Relaxed structures: TaMo2Cu2Al6

One point defect at a time was put into TaMo2Cu2Al6: Cu-on-Al antisite (next to 5 Al, 3 Cu, 2 Mo and 2 Ta); Al vacancy (next to 6 Al, 2 Cu, 3 Mo and 1 Ta); Ta-on-Mo antisite (next to 8 Al, 3 Cu and 1 Mo). The perfect cell has 33 atoms. Its lattice was held, and the atoms relaxed.

A neutral Cu-on-Al antisite (next to 5 Al, 3 Cu, 2 Mo and 2 Ta) in TaMo2Cu2Al6 (Cm), 33-atom cell, relaxed in PBE (VASP):
33
Lattice="-5.5584 -4.7053 -0.0001 5.5584 -4.7053 -0.0001 0 2.1644 9.4858" pbc="T T T"
Cu 0 -6.71 0.844
Cu -1.898 -2.02 0.863
Cu 1.898 -2.02 0.863
Al -3.718 -3.84 1.696
Al 3.718 -3.84 1.696
Cu 0 -3.985 1.754
Al -1.815 -5.917 2.53
Al 1.815 -5.917 2.53
Al 0 -1.431 2.463
Mo 0 -7.864 3.526
Mo -1.918 -3.168 3.541
Mo 1.918 -3.168 3.541
Al -3.726 -5.118 4.313
Al 3.726 -5.118 4.313
Al 0 -5.039 4.315
Al -3.724 -2.07 5.324
Al 0 -2.113 5.281
Al 3.724 -2.07 5.324
Mo -1.867 -4.026 5.986
Mo 1.867 -4.026 5.986
Mo 0 0.672 5.979
Cu 0 -5.969 6.887
Cu -1.831 -1.278 6.895
Cu 1.831 -1.278 6.895
Al -3.718 -3.405 7.749
Al 3.718 -3.405 7.749
Al 0 -3.341 7.731
Al -1.839 -5.296 8.566
Al 1.839 -5.296 8.566
Al 0 -0.597 8.657
Ta -1.859 -2.551 9.457
Ta 1.859 -2.551 9.457
Ta 0 2.142 9.467

A neutral Al vacancy (next to 6 Al, 2 Cu, 3 Mo and 1 Ta) in TaMo2Cu2Al6 (Cm), 33-atom cell, relaxed in PBE (VASP):
32
Lattice="-5.5584 -4.7053 -0.0001 5.5584 -4.7053 -0.0001 0 2.1644 9.4858" pbc="T T T"
Ta -1.802 -4.688 0.029
Ta 1.802 -4.688 0.029
Ta 0 -0.119 0.004
Cu 0 -6.755 0.859
Cu -1.95 -1.97 0.86
Cu 1.95 -1.97 0.86
Al -3.755 -3.918 1.728
Al 3.755 -3.918 1.728
Al 0 -3.402 1.704
Al -1.818 -5.951 2.548
Al 1.818 -5.951 2.548
Mo 0 -7.821 3.539
Mo -1.939 -3.239 3.564
Mo 1.939 -3.239 3.564
Al -3.825 -5.192 4.222
Al 3.825 -5.192 4.222
Al 0 -5.076 4.319
Al 0 -2.18 5.271
Al -3.704 -2.074 5.317
Al 3.704 -2.074 5.317
Mo -1.886 -4.067 5.98
Mo 1.886 -4.067 5.98
Mo 0 0.645 5.959
Cu 0 -6.005 6.901
Cu -1.852 -1.307 6.894
Cu 1.852 -1.307 6.894
Al 0 -3.367 7.727
Al -3.687 -3.367 7.751
Al 3.687 -3.367 7.751
Al 0 -0.597 8.515
Al -1.818 -5.318 8.586
Al 1.818 -5.318 8.586

A neutral Ta-on-Mo antisite (next to 8 Al, 3 Cu and 1 Mo) in TaMo2Cu2Al6 (Cm), 33-atom cell, relaxed in PBE (VASP):
33
Lattice="-5.5584 -4.7053 -0.0001 5.5584 -4.7053 -0.0001 0 2.1644 9.4858" pbc="T T T"
Cu 0 -6.73 0.838
Cu -1.858 -2.008 0.873
Cu 1.858 -2.008 0.873
Al -3.707 -3.84 1.675
Al 0 -3.825 1.706
Al 3.707 -3.84 1.675
Al -1.836 -5.958 2.52
Al 1.836 -5.958 2.52
Al 0 -1.251 2.528
Mo 0 -7.884 3.491
Mo -1.874 -3.186 3.513
Mo 1.874 -3.186 3.513
Al -3.693 -5.114 4.321
Al 0 -5.103 4.35
Al 3.693 -5.114 4.321
Al -3.697 -2.106 5.311
Al 0 -2.143 5.297
Al 3.697 -2.106 5.311
Mo -1.847 -4.049 5.998
Mo 1.847 -4.049 5.998
Ta 0 0.651 6.01
Cu 0 -5.989 6.892
Cu -1.837 -1.286 6.886
Cu 1.837 -1.286 6.886
Al 0 -3.386 7.744
Al -3.664 -3.359 7.762
Al 3.664 -3.359 7.762
Al -1.864 -5.298 8.584
Al 1.864 -5.298 8.584
Al 0 -0.582 8.613
Ta 0 2.141 9.446
Ta -1.835 -2.552 9.47
Ta 1.835 -2.552 9.47
